Relaxed structures: Hf5N5O2

A uniaxial stress strained Hf5N5O2 along [010]. Positive strain is tensile. Indices refer to the conventional cell of the ordered crystal (C2/m). The atoms and the rest of the lattice relaxed, so that the only stress is the imposed one.

Hf5N5O2 (C2/m), relaxed in r2SCAN (VASP):
{"group": "C2/m", "cell": {"a": 10.348, "b": 3.051, "c": 9.062, "beta": 105.55}, "sites": [["Hf", "2a", 0, 0, 0], ["Hf", "4i", 0.1125, 0, 0.423], ["Hf", "4i", 0.2033, 0.5, 0.8097], ["N", "2d", 0, 0.5, 0.5], ["N", "4i", 0.1565, 0.5, 0.0528], ["N", "4i", 0.2372, 0.5, 0.3531], ["O", "4i", 0.045, 0, 0.7873]]}

Hf5N5O2 (C2/m), relaxed in vdW-DF2 (SIESTA):
{"group": "C2/m", "cell": {"a": 10.589, "b": 3.12, "c": 9.326, "beta": 105.42}, "sites": [["Hf", "2a", 0, 0, 0], ["Hf", "4i", 0.1119, 0, 0.4232], ["Hf", "4i", 0.205, 0.5, 0.8095], ["N", "2d", 0, 0.5, 0.5], ["N", "4i", 0.1561, 0.5, 0.0537], ["N", "4i", 0.2374, 0.5, 0.3547], ["O", "4i", 0.0456, 0, 0.7877]]}

Hf5N5O2 (C2/m), -0.5% uniaxial strain along [010], relaxed in r2SCAN (VASP):
{"group": "C2/m", "cell": {"a": 10.359, "b": 3.036, "c": 9.072, "beta": 105.55}, "sites": [["Hf", "2a", 0, 0, 0], ["Hf", "4i", 0.1124, 0, 0.4229], ["Hf", "4i", 0.2034, 0.5, 0.8095], ["N", "2d", 0, 0.5, 0.5], ["N", "4i", 0.1566, 0.5, 0.0532], ["N", "4i", 0.2375, 0.5, 0.3531], ["O", "4i", 0.0449, 0, 0.7873]]}

Hf5N5O2 (C2/m), -0.5% uniaxial strain along [010], relaxed in PBEsol (VASP):
{"group": "C2/m", "cell": {"a": 10.319, "b": 3.027, "c": 9.026, "beta": 105.67}, "sites": [["Hf", "2a", 0, 0, 0], ["Hf", "4i", 0.1127, 0, 0.4227], ["Hf", "4i", 0.2026, 0.5, 0.8086], ["N", "2d", 0, 0.5, 0.5], ["N", "4i", 0.1571, 0.5, 0.0533], ["N", "4i", 0.2372, 0.5, 0.3521], ["O", "4i", 0.0447, 0, 0.7869]]}

Hf5N5O2 (C2/m), -0.5% uniaxial strain along [010], relaxed in vdW-DF2 (SIESTA):
{"group": "C2/m", "cell": {"a": 10.6, "b": 3.105, "c": 9.338, "beta": 105.44}, "sites": [["Hf", "2a", 0, 0, 0], ["Hf", "4i", 0.1118, 0, 0.423], ["Hf", "4i", 0.2052, 0.5, 0.8092], ["N", "2d", 0, 0.5, 0.5], ["N", "4i", 0.1562, 0.5, 0.0542], ["N", "4i", 0.2377, 0.5, 0.3547], ["O", "4i", 0.0455, 0, 0.7877]]}

Hf5N5O2 (C2/m), -1% uniaxial strain along [010], relaxed in r2SCAN (VASP):
{"group": "C2/m", "cell": {"a": 10.37, "b": 3.021, "c": 9.082, "beta": 105.55}, "sites": [["Hf", "2a", 0, 0, 0], ["Hf", "4i", 0.1123, 0, 0.4227], ["Hf", "4i", 0.2035, 0.5, 0.8092], ["N", "2d", 0, 0.5, 0.5], ["N", "4i", 0.1567, 0.5, 0.0536], ["N", "4i", 0.2378, 0.5, 0.353], ["O", "4i", 0.0448, 0, 0.7873]]}

Hf5N5O2 (C2/m), -1% uniaxial strain along [010], relaxed in PBEsol (VASP):
{"group": "C2/m", "cell": {"a": 10.33, "b": 3.012, "c": 9.037, "beta": 105.67}, "sites": [["Hf", "2a", 0, 0, 0], ["Hf", "4i", 0.1126, 0, 0.4226], ["Hf", "4i", 0.2027, 0.5, 0.8084], ["N", "2d", 0, 0.5, 0.5], ["N", "4i", 0.1572, 0.5, 0.0537], ["N", "4i", 0.2375, 0.5, 0.3521], ["O", "4i", 0.0445, 0, 0.787]]}

Hf5N5O2 (C2/m), -1% uniaxial strain along [010], relaxed in vdW-DF2 (SIESTA):
{"group": "C2/m", "cell": {"a": 10.61, "b": 3.089, "c": 9.35, "beta": 105.45}, "sites": [["Hf", "2a", 0, 0, 0], ["Hf", "4i", 0.1116, 0, 0.4228], ["Hf", "4i", 0.2053, 0.5, 0.8088], ["N", "2d", 0, 0.5, 0.5], ["N", "4i", 0.1562, 0.5, 0.0546], ["N", "4i", 0.2379, 0.5, 0.3546], ["O", "4i", 0.0454, 0, 0.7877]]}

Hf5N5O2 (C2/m), -1.5% uniaxial strain along [010], relaxed in r2SCAN (VASP):
{"group": "C2/m", "cell": {"a": 10.381, "b": 3.005, "c": 9.092, "beta": 105.55}, "sites": [["Hf", "2a", 0, 0, 0], ["Hf", "4i", 0.1122, 0, 0.4225], ["Hf", "4i", 0.2036, 0.5, 0.809], ["N", "2d", 0, 0.5, 0.5], ["N", "4i", 0.1567, 0.5, 0.0539], ["N", "4i", 0.238, 0.5, 0.353], ["O", "4i", 0.0446, 0, 0.7873]]}

Hf5N5O2 (C2/m), -1.5% uniaxial strain along [010], relaxed in PBEsol (VASP):
{"group": "C2/m", "cell": {"a": 10.342, "b": 2.997, "c": 9.047, "beta": 105.68}, "sites": [["Hf", "2a", 0, 0, 0], ["Hf", "4i", 0.1125, 0, 0.4224], ["Hf", "4i", 0.2028, 0.5, 0.8082], ["N", "2d", 0, 0.5, 0.5], ["N", "4i", 0.1573, 0.5, 0.054], ["N", "4i", 0.2378, 0.5, 0.3521], ["O", "4i", 0.0443, 0, 0.787]]}

Hf5N5O2 (C2/m), -1.5% uniaxial strain along [010], relaxed in vdW-DF2 (SIESTA):
{"group": "C2/m", "cell": {"a": 10.62, "b": 3.073, "c": 9.363, "beta": 105.46}, "sites": [["Hf", "2a", 0, 0, 0], ["Hf", "4i", 0.1115, 0, 0.4225], ["Hf", "4i", 0.2055, 0.5, 0.8085], ["N", "2d", 0, 0.5, 0.5], ["N", "4i", 0.1562, 0.5, 0.0551], ["N", "4i", 0.2381, 0.5, 0.3546], ["O", "4i", 0.0453, 0, 0.7877]]}

Hf5N5O2 (C2/m), -1.5% uniaxial strain along [010], other dimensions held, relaxed in r2SCAN (VASP):
{"group": "C2/m", "cell": {"a": 10.349, "b": 3.005, "c": 9.062, "beta": 105.55}, "sites": [["Hf", "2a", 0, 0, 0], ["Hf", "4i", 0.1123, 0, 0.4225], ["Hf", "4i", 0.2033, 0.5, 0.8089], ["N", "2d", 0, 0.5, 0.5], ["N", "4i", 0.1568, 0.5, 0.0537], ["N", "4i", 0.238, 0.5, 0.3528], ["O", "4i", 0.0444, 0, 0.7871]]}

Hf5N5O2 (C2/m), -1.5% uniaxial strain along [010], other dimensions held, relaxed in PBEsol (VASP):
{"group": "C2/m", "cell": {"a": 10.308, "b": 2.997, "c": 9.016, "beta": 105.66}, "sites": [["Hf", "2a", 0, 0, 0], ["Hf", "4i", 0.1126, 0, 0.4223], ["Hf", "4i", 0.2025, 0.5, 0.8082], ["N", "2d", 0, 0.5, 0.5], ["N", "4i", 0.1573, 0.5, 0.0537], ["N", "4i", 0.2377, 0.5, 0.3519], ["O", "4i", 0.0441, 0, 0.7868]]}

Hf5N5O2 (C2/m), -1.5% uniaxial strain along [010], other dimensions held, relaxed in vdW-DF2 (SIESTA):
{"group": "C2/m", "cell": {"a": 10.589, "b": 3.073, "c": 9.327, "beta": 105.43}, "sites": [["Hf", "2a", 0, 0, 0], ["Hf", "4i", 0.1116, 0, 0.4225], ["Hf", "4i", 0.2052, 0.5, 0.8086], ["N", "2d", 0, 0.5, 0.5], ["N", "4i", 0.1563, 0.5, 0.0547], ["N", "4i", 0.2381, 0.5, 0.3544], ["O", "4i", 0.0451, 0, 0.7875]]}
